AuCu2AsTe4 (P-42m)

AuCu2AsTe4 was modelled from AuCu2AsS4 (P-42m; itself made from Cu3AsS4 by substitution) by replacing S by Te.

Method
Structure relaxed by PBE in the program VASP. Relaxed separately: the machine-learned potential PET-MAD-S 1.6.

Computing times, on virtual CPUs of a shared server
Method | k-points | One run
PBE (VASP) | 7×7×7 | 4.6 min on 1 CPU
TPSS (VASP) | 7×7×7 | 12 min on 2 CPUs
PET-MAD-S 1.6 | n/a | under 1 s on 1 CPU
One run is the wall time to compute the 8-atom cell from scratch, at fixed geometry with those k-points, plus any analysis of its bands, orbitals and charges, which differs between methods.

The density of states is a broadened average over interpolated bands, and can be 20% or more from the value at the Fermi level itself.

Structure
data_AuCu2AsTe4
_symmetry_space_group_name_H-M 'P-42m'
_symmetry_Int_Tables_number 111
_cell_length_a 6.14
_cell_length_b 6.14
_cell_length_c 6.107
_cell_angle_alpha 90
_cell_angle_beta 90
_cell_angle_gamma 90
loop_
_atom_site_label
_atom_site_fract_x
_atom_site_fract_y
_atom_site_fract_z
Te1 0.2539 0.2539 0.272
Cu1 0 0.5 0.5
As1 0 0 0
Au1 0.5 0.5 0

Properties
Property | Method and value
Formation energy (eV/atom) | PBE gives −0.016, PET-MAD-S 1.6 gives −0.022
Volume per atom (Å³) | PBE gives 28.78, PET-MAD-S 1.6 gives 28.19
Bulk modulus (GPa) | PET-MAD-S 1.6 gives 53
Density of states at E_F (states/eV per atom) | PBE gives 0.57

It has no band gap in PBE, and the states at the Fermi level are mainly Te p and Cu d. Local-orbital PW91 in the program SIESTA disagrees on the formation energy, giving 0.152 eV/atom.

Stability
At 0 K, PET-MAD-S 1.6 finds no imaginary vibration in a supercell of 64 atoms.